MgZnF4 (Cmmm)

The starting structure is that of MgF2 (P4_2/mnm), with 1/2 of the Mg replaced by Zn in one ordered arrangement.

We optimised the atoms and lattice with plane-wave PBE in VASP, keeping the symmetry. We then ran G0W0@LDA (ABINIT) and GLLB-SC (GPAW) on the result. For comparison we relaxed it with the machine-learned potential SevenNet-l3i5.

The G0W0@LDA gap is rough, as its k-mesh is coarse.

The crystal is orthorhombic (Cmmm). Its primitive cell in POSCAR format:
MgZnF4
1.0
0.0162 -4.7472 0
4.7473 0 0
0 0 3.1341
F Mg Zn
4 1 1
Direct
0.3083 0.6918 0
0.799 0.799 0.5
0.6918 0.3083 0
0.201 0.201 0.5
0.5 0.5 0.5
0 0 0

Mg has 6 F at 2.01 to 2.03 Å; Zn has 6 F at 2.07 Å.

Property | Method and value
Band gap (eV) | PBE gives 4.80, G0W0@LDA gives 8.99, GLLB-SC gives 8.70
Formation energy (eV/atom) | PBE gives −2.920, SevenNet-l3i5 gives −2.961
Volume per atom (Å³) | PBE gives 11.77, SevenNet-l3i5 gives 11.77
Mean static permittivity | PBE gives 6.6
Bulk modulus (GPa) | PBE gives 96, SevenNet-l3i5 gives 94
Harmonic-mean electron mass (m_e) | PBE gives 0.509, GLLB-SC gives 0.604
Mean electronic permittivity | PBE gives 2.22
Shear modulus (GPa) | PBE gives 41, SevenNet-l3i5 gives 40
Highest TO phonon at Γ (cm⁻¹) | PBE gives 491, SevenNet-l3i5 gives 489

In PBE the gap is nearly direct; the valence edge is mainly F p and Zn d; the conduction edge is mainly Zn s and F s.

At 0 K, PBE finds no imaginary vibration at the zone centre.

Computing times, on virtual CPUs of a shared server
Method | k-points | One run
PBE (VASP) | 5×5×8 | not given
GLLB-SC (GPAW) | 5×5×8 | 53 s on 2 CPUs
HSE06@PBE (GPAW) | 3×3×4 | 44 s on 2 CPUs
G0W0@LDA (ABINIT) | 2×2×4 | not given
SevenNet-l3i5 | n/a | under 1 s on 1 CPU
One run is the wall time to compute the 6-atom cell from scratch, at fixed geometry with those k-points, plus any analysis of its bands, orbitals and charges, which differs between methods.